Relaxed structures: InAlPSb

Hydrostatic pressure was applied to InAlPSb. The atoms and the lattice relaxed at each pressure.

InAlPSb (Pmm2), relaxed in r2SCAN (VASP):
{"group": "Pmm2", "cell": {"a": 4.212, "b": 4.285, "c": 6.04}, "sites": [["Al", "1a", 0, 0, 0.9741], ["In", "1d", 0.5, 0.5, 0.5272], ["P", "1c", 0.5, 0, 0.7692], ["Sb", "1b", 0, 0.5, 0.2295]]}

InAlPSb (Pmm2), relaxed in AM05 (SIESTA):
{"group": "Pmm2", "cell": {"a": 4.231, "b": 4.295, "c": 6.047}, "sites": [["Al", "1a", 0, 0, 0.9747], ["In", "1d", 0.5, 0.5, 0.5266], ["P", "1c", 0.5, 0, 0.7688], ["Sb", "1b", 0, 0.5, 0.23]]}

InAlPSb (Pmm2), at 0.5 GPa, relaxed in r2SCAN (VASP):
{"group": "Pmm2", "cell": {"a": 4.201, "b": 4.274, "c": 6.024}, "sites": [["Al", "1a", 0, 0, 0.974], ["In", "1d", 0.5, 0.5, 0.5274], ["P", "1c", 0.5, 0, 0.7692], ["Sb", "1b", 0, 0.5, 0.2294]]}

InAlPSb (Pmm2), at 0.5 GPa, relaxed in PBEsol (VASP):
{"group": "Pmm2", "cell": {"a": 4.194, "b": 4.261, "c": 5.99}, "sites": [["Al", "1a", 0, 0, 0.9734], ["In", "1d", 0.5, 0.5, 0.5278], ["P", "1c", 0.5, 0, 0.7686], ["Sb", "1b", 0, 0.5, 0.2301]]}

InAlPSb (Pmm2), at 0.5 GPa, relaxed in AM05 (SIESTA):
{"group": "Pmm2", "cell": {"a": 4.22, "b": 4.283, "c": 6.029}, "sites": [["Al", "1a", 0, 0, 0.9745], ["In", "1d", 0.5, 0.5, 0.5268], ["P", "1c", 0.5, 0, 0.7688], ["Sb", "1b", 0, 0.5, 0.2299]]}

InAlPSb (Pmm2), at 1 GPa, relaxed in r2SCAN (VASP):
{"group": "Pmm2", "cell": {"a": 4.19, "b": 4.264, "c": 6.008}, "sites": [["Al", "1a", 0, 0, 0.9739], ["In", "1d", 0.5, 0.5, 0.5275], ["P", "1c", 0.5, 0, 0.7693], ["Sb", "1b", 0, 0.5, 0.2293]]}

InAlPSb (Pmm2), at 1 GPa, relaxed in PBEsol (VASP):
{"group": "Pmm2", "cell": {"a": 4.183, "b": 4.25, "c": 5.973}, "sites": [["Al", "1a", 0, 0, 0.9733], ["In", "1d", 0.5, 0.5, 0.5279], ["P", "1c", 0.5, 0, 0.7687], ["Sb", "1b", 0, 0.5, 0.23]]}

InAlPSb (Pmm2), at 1 GPa, relaxed in AM05 (SIESTA):
{"group": "Pmm2", "cell": {"a": 4.208, "b": 4.272, "c": 6.012}, "sites": [["Al", "1a", 0, 0, 0.9744], ["In", "1d", 0.5, 0.5, 0.527], ["P", "1c", 0.5, 0, 0.7689], ["Sb", "1b", 0, 0.5, 0.2298]]}

InAlPSb (Pmm2), at 2 GPa, relaxed in r2SCAN (VASP):
{"group": "Pmm2", "cell": {"a": 4.17, "b": 4.244, "c": 5.977}, "sites": [["Al", "1a", 0, 0, 0.9736], ["In", "1d", 0.5, 0.5, 0.5278], ["P", "1c", 0.5, 0, 0.7694], ["Sb", "1b", 0, 0.5, 0.2292]]}

InAlPSb (Pmm2), at 2 GPa, relaxed in PBEsol (VASP):
{"group": "Pmm2", "cell": {"a": 4.163, "b": 4.23, "c": 5.94}, "sites": [["Al", "1a", 0, 0, 0.9731], ["In", "1d", 0.5, 0.5, 0.5282], ["P", "1c", 0.5, 0, 0.7688], ["Sb", "1b", 0, 0.5, 0.2299]]}

InAlPSb (Pmm2), at 2 GPa, relaxed in AM05 (SIESTA):
{"group": "Pmm2", "cell": {"a": 4.187, "b": 4.251, "c": 5.979}, "sites": [["Al", "1a", 0, 0, 0.9741], ["In", "1d", 0.5, 0.5, 0.5273], ["P", "1c", 0.5, 0, 0.769], ["Sb", "1b", 0, 0.5, 0.2296]]}
